Relaxed structures: CaGeO3

In CaGeO3, one Ge atom in 6 (site 2 of 3) was replaced by Mn or Ag. All runs used one cell of 30 atoms, in which the atoms and the lattice relaxed.

Mn substituting for Ge (site 2 of 3) in CaGeO3 (P-1), 1 in 6, spin-polarized, relaxed in HSE06:
30
Lattice="7.3019 -0.0341 -0.0827 -0.0495 7.6145 0.0366 -0.7069 -1.8641 7.8812" pbc="T T T"
Ca 0.236 1.915 0.126
O 5.157 1.895 0.557
O 4.901 5.637 0.715
Ge 3.171 5.67 0.735
O 0.096 -0.201 1.49
O 0.04 4.046 1.537
O 2.856 7.084 1.736
O 2.88 4.277 1.839
Ca 5.185 -0.011 2.23
O 1.551 1.94 2.266
Ca 5.189 3.809 2.253
Mn 1.4 0.162 2.537
Ge 1.38 3.651 2.563
O 5.274 1.876 3.584
O 5.251 5.763 3.657
O 1.243 0.012 4.188
O 1.268 3.925 4.253
Ge 5.164 2.106 5.278
Ge 5.123 5.511 5.337
Ca 1.378 1.975 5.578
Ca 1.326 5.714 5.646
O 4.874 3.797 5.679
O 3.683 1.388 5.948
O 3.688 -1.416 6.015
O 6.517 1.719 6.289
O 6.469 5.886 6.37
O 1.686 0.038 7.095
Ge 3.412 0.012 7.066
O 1.434 3.774 7.229
Ca 6.348 3.793 7.73

Mn substituting for Ge (site 2 of 3) in CaGeO3 (P-1), 1 in 6, spin-polarized, relaxed in PBEsol:
30
Lattice="7.2692 -0.0164 -0.0744 -0.0309 7.5705 0.0453 -0.6995 -1.8458 7.8462" pbc="T T T"
Ca 0.248 1.898 0.156
O 5.151 1.903 0.594
O 4.913 5.625 0.724
Ge 3.171 5.656 0.715
O 0.096 -0.229 1.46
O 0.039 4.003 1.509
O 2.863 7.105 1.703
O 2.895 4.274 1.857
Ca 5.171 0.008 2.206
O 1.599 1.919 2.273
Ca 5.18 3.808 2.257
Mn 1.392 0.143 2.533
Ge 1.377 3.642 2.569
O 5.291 1.875 3.553
O 5.248 5.755 3.631
O 1.218 0.024 4.195
O 1.234 3.922 4.267
Ge 5.169 2.097 5.258
Ge 5.127 5.51 5.323
Ca 1.377 1.965 5.549
Ca 1.334 5.703 5.64
O 4.867 3.791 5.688
O 3.658 1.399 5.915
O 3.649 -1.411 6.005
O 6.515 1.709 6.295
O 6.469 5.892 6.376
Ge 3.401 0.031 7.065
O 1.664 0.063 7.082
O 1.427 3.762 7.174
Ca 6.339 3.786 7.688

Mn substituting for Ge (site 2 of 3) in CaGeO3 (P-1), 1 in 6, spin-polarized, relaxed in r2SCAN:
30
Lattice="7.2818 -0.0285 -0.0767 -0.0436 7.581 0.0445 -0.6999 -1.8482 7.8667" pbc="T T T"
Ca 0.239 1.903 0.144
O 5.144 1.897 0.582
O 4.908 5.61 0.71
Ge 3.175 5.652 0.717
O 0.106 -0.203 1.471
O 0.045 4.004 1.524
O 2.864 7.082 1.704
O 2.882 4.273 1.847
Ca 5.182 0.001 2.215
O 1.61 1.925 2.29
Ca 5.179 3.797 2.265
Mn 1.408 0.158 2.544
Ge 1.382 3.643 2.569
O 5.29 1.865 3.58
O 5.235 5.756 3.653
O 1.206 0.021 4.208
O 1.242 3.927 4.257
Ge 5.162 2.096 5.275
Ge 5.111 5.503 5.337
Ca 1.377 1.968 5.562
O 4.851 3.787 5.67
Ca 1.323 5.705 5.654
O 3.671 1.385 5.936
O 3.665 -1.412 6.025
O 6.507 1.718 6.303
O 6.452 5.877 6.38
Ge 3.403 0.023 7.076
O 1.674 0.056 7.107
O 1.436 3.76 7.201
Ca 6.345 3.784 7.711
